Relaxed structures: Zr4S7Se

In Zr4S7Se, one Zr atom in 12 (site 2 of 4) was replaced by Hf or Ta. All runs used one cell of 36 atoms, in which the atoms and the lattice relaxed.

Zr4S7Se (P3m1), relaxed in r2SCAN+D3(BJ) (VASP):
{"group": "P3m1", "cell": {"a": 3.684, "c": 23.528}, "sites": [["S", "1a", 0, 0, 0.0639], ["S", "1a", 0, 0, 0.3116], ["S", "1a", 0, 0, 0.5594], ["S", "1b", "1/3", "2/3", 0.1897], ["S", "1b", "1/3", "2/3", 0.4374], ["S", "1b", "1/3", "2/3", 0.685], ["S", "1b", "1/3", "2/3", 0.9419], ["Se", "1a", 0, 0, 0.8144], ["Zr", "1c", "2/3", "1/3", 0.0029], ["Zr", "1c", "2/3", "1/3", 0.2506], ["Zr", "1c", "2/3", "1/3", 0.4984], ["Zr", "1c", "2/3", "1/3", 0.7449]]}

Zr4S7Se (P3m1), relaxed in rev-vdW-DF2 (VASP):
{"group": "P3m1", "cell": {"a": 3.667, "c": 23.413}, "sites": [["S", "1a", 0, 0, 0.4395], ["S", "1a", 0, 0, 0.6873], ["S", "1a", 0, 0, 0.935], ["S", "1c", "2/3", "1/3", 0.0593], ["S", "1c", "2/3", "1/3", 0.3161], ["S", "1c", "2/3", "1/3", 0.5638], ["S", "1c", "2/3", "1/3", 0.8115], ["Se", "1a", 0, 0, 0.1841], ["Zr", "1b", "1/3", "2/3", 0.2552], ["Zr", "1b", "1/3", "2/3", 0.5017], ["Zr", "1b", "1/3", "2/3", 0.7494], ["Zr", "1b", "1/3", "2/3", 0.9971]]}

Hf substituting for Zr (site 2 of 4) in Zr4S7Se (P3m1), 1 in 12, relaxed in r2SCAN+D3(BJ) (VASP):
{"group": "P31m", "cell": {"a": 6.374, "c": 23.533}, "sites": [["Hf", "1a", 0, 0, 0.7453], ["S", "3c", 0, 0.3333, 0.0639], ["S", "3c", 0, 0.3333, 0.3117], ["S", "3c", 0, 0.3334, 0.5595], ["S", "3c", 0, 0.6667, 0.9418], ["S", "3c", 0, 0.6667, 0.1896], ["S", "3c", 0, 0.6667, 0.4374], ["S", "3c", 0, 0.6711, 0.6854], ["Se", "3c", 0, 0.3313, 0.814], ["Zr", "1a", 0, 0, 0.0029], ["Zr", "1a", 0, 0, 0.2506], ["Zr", "1a", 0, 0, 0.4984], ["Zr", "2b", "1/3", "2/3", 0.0029], ["Zr", "2b", "1/3", "2/3", 0.2506], ["Zr", "2b", "1/3", "2/3", 0.4984], ["Zr", "2b", "1/3", "2/3", 0.7447]]}

Hf substituting for Zr (site 2 of 4) in Zr4S7Se (P3m1), 1 in 12, relaxed in rev-vdW-DF2 (VASP):
{"group": "P31m", "cell": {"a": 6.347, "c": 23.41}, "sites": [["Hf", "1a", 0, 0, 0.7452], ["S", "3c", 0, 0.3333, 0.5606], ["S", "3c", 0, 0.3333, 0.3128], ["S", "3c", 0, 0.3333, 0.065], ["S", "3c", 0, 0.6667, 0.4362], ["S", "3c", 0, "2/3", 0.1884], ["S", "3c", 0, 0.6667, 0.9406], ["S", "3c", 0, 0.6705, 0.6843], ["Se", "3c", 0, 0.3317, 0.8156], ["Zr", "1a", 0, 0, 0.0028], ["Zr", "1a", 0, 0, 0.2506], ["Zr", "1a", 0, 0, 0.4984], ["Zr", "2b", "1/3", "2/3", 0.0028], ["Zr", "2b", "1/3", "2/3", 0.2506], ["Zr", "2b", "1/3", "2/3", 0.4984], ["Zr", "2b", "1/3", "2/3", 0.7447]]}

Ta substituting for Zr (site 2 of 4) in Zr4S7Se (P3m1), 1 in 12, spin-polarized, relaxed in r2SCAN+D3(BJ) (VASP):
{"group": "P31m", "cell": {"a": 6.332, "c": 23.547}, "sites": [["S", "3c", 0, 0.3333, 0.0638], ["S", "3c", 0, 0.3333, 0.3122], ["S", "3c", 0, 0.3335, 0.5606], ["S", "3c", 0, 0.6666, 0.9407], ["S", "3c", 0, "2/3", 0.1891], ["S", "3c", 0, 0.6668, 0.4375], ["S", "3c", 0, 0.6816, 0.6851], ["Se", "3c", 0, 0.3246, 0.814], ["Ta", "1a", 0, 0, 0.7459], ["Zr", "1a", 0, 0, 0.0025], ["Zr", "1a", 0, 0, 0.2507], ["Zr", "1a", 0, 0, 0.499], ["Zr", "2b", "1/3", "2/3", 0.0024], ["Zr", "2b", "1/3", "2/3", 0.2507], ["Zr", "2b", "1/3", "2/3", 0.4989], ["Zr", "2b", "1/3", "2/3", 0.7443]]}

Ta substituting for Zr (site 2 of 4) in Zr4S7Se (P3m1), 1 in 12, spin-polarized, relaxed in rev-vdW-DF2 (VASP):
{"group": "P31m", "cell": {"a": 6.303, "c": 23.416}, "sites": [["S", "3c", 0, 0.3333, 0.0649], ["S", "3c", 0, 0.3333, 0.3134], ["S", "3c", 0, 0.3334, 0.5619], ["S", "3c", 0, 0.6667, 0.9393], ["S", "3c", 0, "2/3", 0.1879], ["S", "3c", 0, 0.6667, 0.4364], ["S", "3c", 0, 0.6822, 0.684], ["Se", "3c", 0, 0.3253, 0.8155], ["Ta", "1a", 0, 0, 0.7461], ["Zr", "1a", 0, 0, 0.0024], ["Zr", "1a", 0, 0, 0.2507], ["Zr", "1a", 0, 0, 0.499], ["Zr", "2b", "1/3", "2/3", 0.0024], ["Zr", "2b", "1/3", "2/3", 0.2507], ["Zr", "2b", "1/3", "2/3", 0.4989], ["Zr", "2b", "1/3", "2/3", 0.744]]}
